Relaxed structures: ScSb

Superlattices of ScSb and ScBi were built with (0001) interfaces. Each has n planes of Sb and then n of Bi, and n was varied. Each stands free: its atoms and lattice relaxed, so the two kinds of layer share one in-plane lattice. The two pure crystals are given unstrained, in the same structure.

ScSb (P63/mmc), relaxed in r2SCAN (VASP):
{"group": "P6_3/mmc", "cell": {"a": 4.165, "c": 13.746}, "sites": [["Sb", "2a", 0, 0, 0], ["Sb", "2c", "1/3", "2/3", 0.25], ["Sc", "4f", "1/3", "2/3", 0.6226]]}

ScSb (P63/mmc), relaxed in PBEsol (VASP):
{"group": "P6_3/mmc", "cell": {"a": 4.102, "c": 13.608}, "sites": [["Sb", "2a", 0, 0, 0], ["Sb", "2c", "1/3", "2/3", 0.25], ["Sc", "4f", "1/3", "2/3", 0.6224]]}

Sc2BiSb (P3m1), 2 + 2 superlattice, relaxed in PBEsol (VASP):
{"group": "P3m1", "cell": {"a": 4.15, "c": 13.742}, "sites": [["Bi", "1a", 0, 0, 0.9979], ["Bi", "1b", "1/3", "2/3", 0.2526], ["Sb", "1a", 0, 0, 0.5021], ["Sb", "1c", "2/3", "1/3", 0.7474], ["Sc", "1b", "1/3", "2/3", 0.6219], ["Sc", "1b", "1/3", "2/3", 0.8714], ["Sc", "1c", "2/3", "1/3", 0.1231], ["Sc", "1c", "2/3", "1/3", 0.3836]]}

Sc2BiSb (P3m1), 4 + 4 superlattice, relaxed in r2SCAN (VASP):
{"group": "P3m1", "cell": {"a": 4.214, "c": 27.706}, "sites": [["Bi", "1a", 0, 0, 0.2512], ["Bi", "1a", 0, 0, 0.9969], ["Bi", "1b", "1/3", "2/3", 0.124], ["Bi", "1c", "2/3", "1/3", 0.3784], ["Sb", "1a", 0, 0, 0.5031], ["Sb", "1a", 0, 0, 0.7488], ["Sb", "1b", "1/3", "2/3", 0.626], ["Sb", "1c", "2/3", "1/3", 0.8717], ["Sc", "1b", "1/3", "2/3", 0.314], ["Sc", "1b", "1/3", "2/3", 0.4438], ["Sc", "1b", "1/3", "2/3", 0.8085], ["Sc", "1b", "1/3", "2/3", 0.9337], ["Sc", "1c", "2/3", "1/3", 0.059], ["Sc", "1c", "2/3", "1/3", 0.1887], ["Sc", "1c", "2/3", "1/3", 0.5635], ["Sc", "1c", "2/3", "1/3", 0.6887]]}

Sc2BiSb (P3m1), 4 + 4 superlattice, relaxed in PBEsol (VASP):
{"group": "P3m1", "cell": {"a": 4.155, "c": 27.435}, "sites": [["Bi", "1a", 0, 0, 0.2514], ["Bi", "1a", 0, 0, 0.9964], ["Bi", "1b", "1/3", "2/3", 0.1239], ["Bi", "1c", "2/3", "1/3", 0.3789], ["Sb", "1a", 0, 0, 0.5036], ["Sb", "1a", 0, 0, 0.7486], ["Sb", "1b", "1/3", "2/3", 0.6261], ["Sb", "1c", "2/3", "1/3", 0.8711], ["Sc", "1b", "1/3", "2/3", 0.3143], ["Sc", "1b", "1/3", "2/3", 0.4445], ["Sc", "1b", "1/3", "2/3", 0.8081], ["Sc", "1b", "1/3", "2/3", 0.9331], ["Sc", "1c", "2/3", "1/3", 0.0588], ["Sc", "1c", "2/3", "1/3", 0.1888], ["Sc", "1c", "2/3", "1/3", 0.5637], ["Sc", "1c", "2/3", "1/3", 0.6888]]}

ScBi (P63/mmc), relaxed in r2SCAN (VASP):
{"group": "P6_3/mmc", "cell": {"a": 4.259, "c": 13.983}, "sites": [["Bi", "2a", 0, 0, 0], ["Bi", "2c", "1/3", "2/3", 0.25], ["Sc", "4f", "1/3", "2/3", 0.6226]]}

ScBi (P63/mmc), relaxed in PBEsol (VASP):
{"group": "P6_3/mmc", "cell": {"a": 4.203, "c": 13.85}, "sites": [["Bi", "2a", 0, 0, 0], ["Bi", "2c", "1/3", "2/3", 0.25], ["Sc", "4f", "1/3", "2/3", 0.6226]]}
